Relaxed structures: InGa3Te2S2

In InGa3Te2S2, a fraction x of the Ga atoms was replaced by Al. Every composition used one cell of 16 atoms with 6 of these sites, and the atoms and the lattice relaxed.

InGa3Te2S2 (Cm), relaxed in HSE06+D3 (VASP):
{"group": "Cm", "cell": {"a": 6.733, "b": 3.892, "c": 16.673, "beta": 90.02}, "sites": [["Ga", "2a", 0.1662, 0.5, 0.1487], ["Ga", "2a", 0.3334, 0, 0.6956], ["Ga", "2a", 0.3337, 0, 0.8426], ["In", "2a", 0.1667, 0.5, 0.3056], ["S", "2a", 0.1671, 0.5, 0.8976], ["S", "2a", 0.3328, 0, 0.0932], ["Te", "2a", 0.1669, 0.5, 0.6154], ["Te", "2a", 0.3332, 0, 0.4013]]}

InGa3Te2S2 (Cm), relaxed in rVV10 (our DFT code):
{"group": "Cm", "cell": {"a": 6.892, "b": 3.984, "c": 16.356, "beta": 90.02}, "sites": [["Ga", "2a", 0.1665, 0.5, 0.1433], ["Ga", "2a", 0.3332, 0, 0.6954], ["Ga", "2a", 0.3334, 0, 0.8473], ["In", "2a", 0.1669, 0.5, 0.306], ["S", "2a", 0.1668, 0.5, 0.9037], ["S", "2a", 0.3332, 0, 0.0863], ["Te", "2a", 0.1666, 0.5, 0.6124], ["Te", "2a", 0.3333, 0, 0.4057]]}

InGa3Te2S2 (Cm), relaxed in r2SCAN+D3(BJ) (our DFT code):
{"group": "Cm", "cell": {"a": 6.739, "b": 3.893, "c": 16.406, "beta": 90.0}, "sites": [["Ga", "2a", 0.1666, 0.5, 0.1454], ["Ga", "2a", 0.3333, 0, 0.697], ["Ga", "2a", 0.3334, 0, 0.8452], ["In", "2a", 0.1667, 0.5, 0.3043], ["S", "2a", 0.1667, 0.5, 0.901], ["S", "2a", 0.3333, 0, 0.0891], ["Te", "2a", 0.1667, 0.5, 0.6158], ["Te", "2a", 0.3333, 0, 0.4021]]}

In2AlGa5Te4S4 (Cm), relaxed in rVV10 (our DFT code):
{"group": "Cm", "cell": {"a": 33.433, "b": 3.971, "c": 6.896, "beta": 101.9}, "sites": [["Al", "2a", 0.0672, 0, 0.7316], ["Ga", "2a", 0.0741, 0.5, 0.247], ["Ga", "2a", 0.3478, 0, 0.6808], ["Ga", "2a", 0.3479, 0.5, 0.1817], ["Ga", "2a", 0.4237, 0, 0.7571], ["Ga", "2a", 0.4238, 0.5, 0.2562], ["In", "2a", 0.1497, 0, 0.8186], ["In", "2a", 0.1557, 0.5, 0.3181], ["S", "2a", 0.0436, 0, 0.3816], ["S", "2a", 0.0441, 0.5, 0.8731], ["S", "2a", 0.4521, 0.5, 0.6186], ["S", "2a", 0.4521, 0, 0.1181], ["Te", "2a", 0.2027, 0.5, 0.028], ["Te", "2a", 0.203, 0, 0.5443], ["Te", "2a", 0.3062, 0.5, 0.4725], ["Te", "2a", 0.3064, 0, 0.9729]]}

In2AlGa5Te4S4 (Cm), relaxed in r2SCAN+D3(BJ) (our DFT code):
{"group": "Cm", "cell": {"a": 33.482, "b": 3.89, "c": 6.738, "beta": 101.6}, "sites": [["Al", "2a", 0.0692, 0, 0.4041], ["Ga", "2a", 0.0746, 0.5, 0.9045], ["Ga", "2a", 0.3486, 0, 0.0157], ["Ga", "2a", 0.3486, 0.5, 0.5151], ["Ga", "2a", 0.4227, 0.5, 0.5897], ["Ga", "2a", 0.4227, 0, 0.0893], ["In", "2a", 0.15, 0, 0.4811], ["In", "2a", 0.1541, 0.5, 0.9901], ["S", "2a", 0.0448, 0, 0.7101], ["S", "2a", 0.045, 0.5, 0.2132], ["S", "2a", 0.4507, 0, 0.7842], ["S", "2a", 0.4508, 0.5, 0.2843], ["Te", "2a", 0.2011, 0.5, 0.3731], ["Te", "2a", 0.2011, 0, 0.8626], ["Te", "2a", 0.3079, 0.5, 0.1414], ["Te", "2a", 0.3081, 0, 0.6416]]}

In2Al3Ga3Te4S4 (Cm), relaxed in rVV10 (our DFT code):
{"group": "Cm", "cell": {"a": 33.539, "b": 3.96, "c": 6.898, "beta": 101.85}, "sites": [["Al", "2a", 0.0673, 0, 0.4021], ["Al", "2a", 0.3433, 0, 0.0056], ["Al", "2a", 0.429, 0.5, 0.5928], ["Ga", "2a", 0.0742, 0.5, 0.9016], ["Ga", "2a", 0.3522, 0.5, 0.5231], ["Ga", "2a", 0.4204, 0, 0.0947], ["In", "2a", 0.1494, 0, 0.4804], ["In", "2a", 0.1555, 0.5, 0.993], ["S", "2a", 0.0436, 0, 0.7053], ["S", "2a", 0.0438, 0.5, 0.2141], ["S", "2a", 0.4516, 0, 0.7803], ["S", "2a", 0.4521, 0.5, 0.2902], ["Te", "2a", 0.2022, 0.5, 0.3766], ["Te", "2a", 0.2025, 0, 0.8602], ["Te", "2a", 0.3062, 0.5, 0.1474], ["Te", "2a", 0.3066, 0, 0.6325]]}

In2Al3Ga3Te4S4 (Cm), relaxed in r2SCAN+D3(BJ) (our DFT code):
{"group": "Cm", "cell": {"a": 33.608, "b": 3.887, "c": 6.744, "beta": 101.57}, "sites": [["Al", "2a", 0.0692, 0, 0.4036], ["Al", "2a", 0.345, 0, 0.0088], ["Al", "2a", 0.4271, 0.5, 0.5915], ["Ga", "2a", 0.0747, 0.5, 0.9044], ["Ga", "2a", 0.3516, 0.5, 0.5213], ["Ga", "2a", 0.4206, 0, 0.0928], ["In", "2a", 0.1497, 0, 0.4809], ["In", "2a", 0.1539, 0.5, 0.9895], ["S", "2a", 0.0449, 0, 0.7097], ["S", "2a", 0.045, 0.5, 0.2127], ["S", "2a", 0.4506, 0, 0.7817], ["S", "2a", 0.4512, 0.5, 0.2871], ["Te", "2a", 0.2005, 0.5, 0.3723], ["Te", "2a", 0.2007, 0, 0.8616], ["Te", "2a", 0.3074, 0.5, 0.1474], ["Te", "2a", 0.3079, 0, 0.6347]]}

In2Al5GaTe4S4 (Cm), relaxed in rVV10 (our DFT code):
{"group": "Cm", "cell": {"a": 33.679, "b": 3.952, "c": 6.848, "beta": 101.72}, "sites": [["Al", "2a", 0.0704, 0, 0.403], ["Al", "2a", 0.0705, 0.5, 0.9041], ["Al", "2a", 0.3452, 0, 0.0086], ["Al", "2a", 0.3495, 0.5, 0.5193], ["Al", "2a", 0.4276, 0.5, 0.5925], ["Ga", "2a", 0.422, 0, 0.0928], ["In", "2a", 0.1518, 0.5, 0.9853], ["In", "2a", 0.1519, 0, 0.4849], ["S", "2a", 0.0445, 0.5, 0.2109], ["S", "2a", 0.0447, 0, 0.7111], ["S", "2a", 0.4529, 0, 0.7822], ["S", "2a", 0.453, 0.5, 0.29], ["Te", "2a", 0.2019, 0, 0.8683], ["Te", "2a", 0.202, 0.5, 0.3684], ["Te", "2a", 0.3059, 0, 0.635], ["Te", "2a", 0.3063, 0.5, 0.1438]]}

In2Al5GaTe4S4 (Cm), relaxed in r2SCAN+D3(BJ) (our DFT code):
{"group": "Cm", "cell": {"a": 33.765, "b": 3.881, "c": 6.722, "beta": 101.48}, "sites": [["Al", "2a", 0.0715, 0.5, 0.905], ["Al", "2a", 0.0715, 0, 0.4044], ["Al", "2a", 0.3463, 0, 0.0098], ["Al", "2a", 0.3493, 0.5, 0.5192], ["Al", "2a", 0.4267, 0.5, 0.5924], ["Ga", "2a", 0.4218, 0, 0.0907], ["In", "2a", 0.1514, 0.5, 0.9847], ["In", "2a", 0.1515, 0, 0.4847], ["S", "2a", 0.0455, 0.5, 0.2122], ["S", "2a", 0.0456, 0, 0.712], ["S", "2a", 0.4518, 0.5, 0.2863], ["S", "2a", 0.4521, 0, 0.7839], ["Te", "2a", 0.2004, 0, 0.867], ["Te", "2a", 0.2004, 0.5, 0.3668], ["Te", "2a", 0.3068, 0, 0.6371], ["Te", "2a", 0.3075, 0.5, 0.1438]]}

InAl3Te2S2 (Cm), relaxed in HSE06+D3 (VASP):
{"group": "Cm", "cell": {"a": 6.691, "b": 3.865, "c": 16.933, "beta": 90.01}, "sites": [["Al", "2a", 0.1666, 0.5, 0.1473], ["Al", "2a", 0.3333, 0, 0.6947], ["Al", "2a", 0.3333, 0, 0.8461], ["In", "2a", 0.1667, 0.5, 0.3039], ["S", "2a", 0.1667, 0.5, 0.899], ["S", "2a", 0.3333, 0, 0.0953], ["Te", "2a", 0.1667, 0.5, 0.6146], ["Te", "2a", 0.3334, 0, 0.3992]]}

InAl3Te2S2 (Cm), relaxed in rVV10 (our DFT code):
{"group": "Cm", "cell": {"a": 6.826, "b": 3.944, "c": 16.552, "beta": 90.0}, "sites": [["Al", "2a", 0.1666, 0.5, 0.1419], ["Al", "2a", 0.3333, 0, 0.6947], ["Al", "2a", 0.3334, 0, 0.8504], ["In", "2a", 0.1668, 0.5, 0.3039], ["S", "2a", 0.1668, 0.5, 0.9044], ["S", "2a", 0.3332, 0, 0.0892], ["Te", "2a", 0.1667, 0.5, 0.6118], ["Te", "2a", 0.3333, 0, 0.4037]]}

InAl3Te2S2 (Cm), relaxed in r2SCAN+D3(BJ) (our DFT code):
{"group": "Cm", "cell": {"a": 6.71, "b": 3.876, "c": 16.616, "beta": 90.0}, "sites": [["Al", "2a", 0.1666, 0.5, 0.8562], ["Al", "2a", 0.3333, 0, 0.3048], ["Al", "2a", 0.3334, 0, 0.1505], ["In", "2a", 0.1667, 0.5, 0.6971], ["S", "2a", 0.1667, 0.5, 0.0968], ["S", "2a", 0.3332, 0, 0.9087], ["Te", "2a", 0.1667, 0.5, 0.3863], ["Te", "2a", 0.3333, 0, 0.5996]]}
